Relaxed structures: ZnB2C8N8

In ZnB2C8N8, every Zn atom was replaced by Cd or Hg. Each began in the structure of ZnB2C8N8, and the atoms and the lattice relaxed within its symmetry.

ZnB2C8N8 (P-3m1), relaxed in rev-vdW-DF2 (VASP):
{"group": "P-3m1", "cell": {"a": 7.501, "c": 5.9}, "sites": [["B", "2d", "1/3", "2/3", 0.3647], ["C", "2d", "1/3", "2/3", 0.6329], ["C", "6i", 0.2186, 0.4371, 0.2727], ["N", "2d", "1/3", "2/3", 0.83], ["N", "6i", 0.1348, 0.2697, 0.2052], ["Zn", "1a", 0, 0, 0]]}

ZnB2C8N8 (P-3m1), relaxed in r2SCAN+D3(BJ) (VASP):
{"group": "P-3m1", "cell": {"a": 7.465, "c": 5.864}, "sites": [["B", "2d", "1/3", "2/3", 0.3646], ["C", "2d", "1/3", "2/3", 0.6335], ["C", "6i", 0.2183, 0.4366, 0.2724], ["N", "2d", "1/3", "2/3", 0.8309], ["N", "6i", 0.1345, 0.2691, 0.2051], ["Zn", "1a", 0, 0, 0]]}

CdB2C8N8 (P-3m1), relaxed in r2SCAN+D3(BJ) (VASP):
{"group": "P-3m1", "cell": {"a": 7.751, "c": 5.879}, "sites": [["B", "2d", "1/3", "2/3", 0.3836], ["C", "2d", "1/3", "2/3", 0.652], ["C", "6i", 0.2225, 0.4451, 0.2921], ["Cd", "1a", 0, 0, 0], ["N", "2d", "1/3", "2/3", 0.8489], ["N", "6i", 0.1415, 0.2829, 0.227]]}

HgB2C8N8 (P-3m1), relaxed in rev-vdW-DF2 (VASP):
{"group": "P-3m1", "cell": {"a": 7.842, "c": 5.905}, "sites": [["B", "2d", "1/3", "2/3", 0.3867], ["C", "2d", "1/3", "2/3", 0.6549], ["C", "6i", 0.2234, 0.4468, 0.2962], ["Hg", "1a", 0, 0, 0], ["N", "2d", "1/3", "2/3", 0.8518], ["N", "6i", 0.1423, 0.2845, 0.2351]]}

HgB2C8N8 (P-3m1), relaxed in r2SCAN+D3(BJ) (VASP):
{"group": "P-3m1", "cell": {"a": 7.811, "c": 5.871}, "sites": [["B", "2d", "1/3", "2/3", 0.3872], ["C", "2d", "1/3", "2/3", 0.6561], ["C", "6i", 0.2232, 0.4465, 0.2966], ["Hg", "1a", 0, 0, 0], ["N", "2d", "1/3", "2/3", 0.8532], ["N", "6i", 0.1422, 0.2843, 0.2355]]}

HgB2C8N8 (P-3m1), held on the lattice of ZnB2C8N8, relaxed in rev-vdW-DF2 (VASP):
{"group": "P-3m1", "cell": {"a": 7.501, "c": 5.9}, "sites": [["B", "2d", "1/3", "2/3", 0.4328], ["C", "2d", "1/3", "2/3", 0.6996], ["C", "6i", 0.2207, 0.4413, 0.3335], ["Hg", "1a", 0, 0, 0], ["N", "2d", "1/3", "2/3", 0.8966], ["N", "6i", 0.1395, 0.279, 0.2529]]}

HgB2C8N8 (P-3m1), held on the lattice of ZnB2C8N8, relaxed in r2SCAN+D3(BJ) (VASP):
{"group": "P-3m1", "cell": {"a": 7.464, "c": 5.864}, "sites": [["B", "2d", "1/3", "2/3", 0.434], ["C", "2d", "1/3", "2/3", 0.7016], ["C", "6i", 0.2205, 0.4409, 0.3345], ["Hg", "1a", 0, 0, 0], ["N", "2d", "1/3", "2/3", 0.8988], ["N", "6i", 0.1393, 0.2785, 0.2538]]}
